Relaxed structures: Ti2TaVC4

Biaxial strain was applied to Ti2TaVC4 in the (001) plane. Positive strain is tensile. Indices refer to the conventional cell of the ordered crystal (C2/m). The atoms and the rest of the lattice relaxed, so that the only stress is the imposed one.

Ti2TaVC4 (C2/m), -1.5% biaxial strain in the (001) plane, relaxed in PBEsol (GPAW):
{"group": "C2/m", "cell": {"a": 9.937, "b": 2.998, "c": 5.3, "beta": 99.91}, "sites": [["C", "4i", 0.1229, 0.5, 0.8816], ["C", "4i", 0.1263, 0, 0.3674], ["Ta", "2d", 0, 0.5, 0.5], ["Ti", "4i", 0.2496, 0, 0.7542], ["V", "2a", 0, 0, 0]]}

Ti2TaVC4 (C2/m), -3% biaxial strain in the (001) plane, relaxed in PBEsol (GPAW):
{"group": "C2/m", "cell": {"a": 9.786, "b": 2.953, "c": 5.347, "beta": 100.01}, "sites": [["C", "4i", 0.1228, 0.5, 0.8817], ["C", "4i", 0.1268, 0, 0.3669], ["Ta", "2d", 0, 0.5, 0.5], ["Ti", "4i", 0.2497, 0, 0.7554], ["V", "2a", 0, 0, 0]]}

Ti2TaVC4 (C2/m), -4.5% biaxial strain in the (001) plane, relaxed in PBEsol (GPAW):
{"group": "C2/m", "cell": {"a": 9.634, "b": 2.907, "c": 5.402, "beta": 100.15}, "sites": [["C", "4i", 0.1226, 0.5, 0.8818], ["C", "4i", 0.1274, 0, 0.3663], ["Ta", "2d", 0, 0.5, 0.5], ["Ti", "4i", 0.2499, 0, 0.7568], ["V", "2a", 0, 0, 0]]}

Ti2TaVC4 (C2/m), -4.5% biaxial strain in the (001) plane, other dimensions held, relaxed in PBEsol (GPAW):
{"group": "C2/m", "cell": {"a": 9.634, "b": 2.907, "c": 5.25, "beta": 99.43}, "sites": [["C", "4i", 0.1227, 0.5, 0.8824], ["C", "4i", 0.1276, 0, 0.3662], ["Ta", "2d", 0, 0.5, 0.5], ["Ti", "4i", 0.2489, 0, 0.7551], ["V", "2a", 0, 0, 0]]}
